HfZrTaO6 (I4mm)

This crystal was derived from HfZrTiO6 (I4mm; itself made from ZrO2 by substitution) by replacing Ti by Ta.

Method
r2SCAN: meta-GGA DFT (VASP), gave the structure
MACE-MPA-0: machine-learned potential, relaxed for itself

Computing times, on virtual CPUs of a shared Intel Xeon server
Method | k-points | One run
r2SCAN (VASP) | 9×9×9 | 4.7 min on 1 CPU
MS-B86bl (VASP) | 9×9×9 | 2.8 min on 2 CPUs
r2SCAN+rVV10 (VASP) | 9×9×9 | 3.3 min on 2 CPUs
MACE-MPA-0 | n/a | under 1 s on 1 CPU
One run is the wall time to compute the 9-atom cell from scratch, at fixed geometry with those k-points, plus any analysis of its bands, orbitals and charges, which differs between methods.

A machine-learned potential finds that this structure, once disturbed, distorts and gains at least 16 meV per atom. The density of states is a broadened average over interpolated bands, and can be 20% or more from the value at the Fermi level itself.

Structure
The crystal is tetragonal (I4mm). Its primitive cell in JSON:
{"lattice_angstrom": [[0.0, -3.5722, 0.0], [-3.5722, 0.0, 0.0], [1.7861, -1.7861, -7.4981]], "species": ["O", "O", "O", "O", "O", "O", "Ta", "Zr", "Hf"], "fractional": [[0.9124, 0.5876, 0.1752], [0.7521, 0.7479, 0.4958], [0.2521, 0.2479, 0.4958], [0.0847, 0.4153, 0.8306], [0.5847, 0.9153, 0.8306], [0.4124, 0.0876, 0.1752], [0.334, 0.666, 0.332], [0.9999, 0.0001, 0.0003], [0.6677, 0.3323, 0.6645]]}

Stability
At 0 K, MACE-MPA-0 finds it unstable, with imaginary vibration in a supercell of 36 atoms (down to 214i cm⁻¹).

Properties
Method | Formation energy (eV/atom) | Volume per atom (Å³) | Bulk modulus (GPa) | Density of states at E_F (states/eV per atom)
r2SCAN | −3.369 | 10.63 | n/a | 0.54
MACE-MPA-0 | −3.234 | 10.90 | 265 | n/a

It has no band gap in r2SCAN, and the states at the Fermi level are mainly Ta d.